Relaxed structures: TiNb3Co8

One point defect at a time was put into TiNb3Co8: Co vacancy (site 2 of 4); Nb vacancy (next to 12 Co and 4 Nb). The perfect cell has 36 atoms. Its lattice was held, and the atoms relaxed.

TiNb3Co8 (P3m1), spin-polarized, relaxed in r2SCAN (doubtful):
{"group": "P3m1", "cell": {"a": 4.784, "c": 7.783}, "sites": [["Co", "1c", "2/3", "1/3", 0.0588], ["Co", "1c", "2/3", "1/3", 0.5605], ["Co", "3d", 0.0057, 0.5028, 0.8147], ["Co", "3d", 0.3263, 0.1631, 0.3081], ["Nb", "1a", 0, 0, 0.6174], ["Nb", "1b", "1/3", "2/3", 0.1252], ["Nb", "1b", "1/3", "2/3", 0.5045], ["Ti", "1a", 0, 0, 0.0033]]}

A neutral Co vacancy (site 2 of 4) in TiNb3Co8 (P3m1), 36-atom cell, spin-polarized, relaxed in r2SCAN (doubtful):
{"group": "P31m", "cell": {"a": 8.287, "c": 7.783}, "sites": [["Co", "1a", 0, 0, 0.4394], ["Co", "2b", "1/3", "2/3", 0.4397], ["Co", "2b", "1/3", "2/3", 0.9413], ["Co", "3c", 0, 0.1661, 0.7033], ["Co", "3c", 0, 0.8347, 0.1734], ["Co", "6d", 0.1628, 0.4957, 0.6921], ["Co", "6d", 0.1645, 0.6696, 0.1858], ["Nb", "3c", 0, 0.3323, 0.383], ["Nb", "3c", 0, 0.6676, 0.4954], ["Nb", "3c", 0, 0.6696, 0.87], ["Ti", "3c", 0, 0.3399, 0.0006]]}

A neutral Co vacancy (site 2 of 4) in TiNb3Co8 (P3m1), 36-atom cell, spin-polarized, relaxed in PBEsol:
{"group": "P31m", "cell": {"a": 8.138, "c": 7.62}, "sites": [["Co", "1a", 0, 0, 0.5579], ["Co", "2b", "1/3", "2/3", 0.061], ["Co", "2b", "1/3", "2/3", 0.5603], ["Co", "3c", 0, 0.1643, 0.8203], ["Co", "3c", 0, 0.8349, 0.3004], ["Co", "6d", 0.1648, 0.6688, 0.3101], ["Co", "6d", 0.1656, 0.4965, 0.8129], ["Nb", "3c", 0, 0.3326, 0.1263], ["Nb", "3c", 0, 0.3352, 0.5017], ["Nb", "3c", 0, 0.667, 0.6257], ["Ti", "3c", 0, 0.662, 0.9975]]}

A neutral Nb vacancy (next to 12 Co and 4 Nb) in TiNb3Co8 (P3m1), 36-atom cell, spin-polarized, relaxed in r2SCAN (doubtful):
{"group": "P31m", "cell": {"a": 8.287, "c": 7.783}, "sites": [["Co", "3c", 0, 0.1627, 0.182], ["Co", "3c", 0, 0.3364, 0.9409], ["Co", "3c", 0, 0.3377, 0.4406], ["Co", "3c", 0, 0.506, 0.6907], ["Co", "6d", 0.1644, 0.8319, 0.6915], ["Co", "6d", 0.1676, 0.5046, 0.1866], ["Nb", "1a", 0, 0, 0.8488], ["Nb", "2b", "1/3", "2/3", 0.4902], ["Nb", "2b", "1/3", "2/3", 0.875], ["Nb", "3c", 0, 0.6937, 0.388], ["Ti", "3c", 0, 0.6707, 0.002]]}

A neutral Nb vacancy (next to 12 Co and 4 Nb) in TiNb3Co8 (P3m1), 36-atom cell, spin-polarized, relaxed in PBEsol:
{"group": "P31m", "cell": {"a": 8.138, "c": 7.62}, "sites": [["Co", "3c", 0, 0.497, 0.3091], ["Co", "3c", 0, 0.6584, 0.5599], ["Co", "3c", 0, 0.6657, 0.0598], ["Co", "3c", 0, 0.8356, 0.8185], ["Co", "6d", 0.1667, 0.3371, 0.3091], ["Co", "6d", 0.1674, 0.6629, 0.8109], ["Nb", "1a", 0, 0, 0.1586], ["Nb", "2b", "1/3", "2/3", 0.1303], ["Nb", "2b", "1/3", "2/3", 0.506], ["Nb", "3c", 0, 0.3, 0.6176], ["Ti", "3c", 0, 0.3343, 0.9911]]}
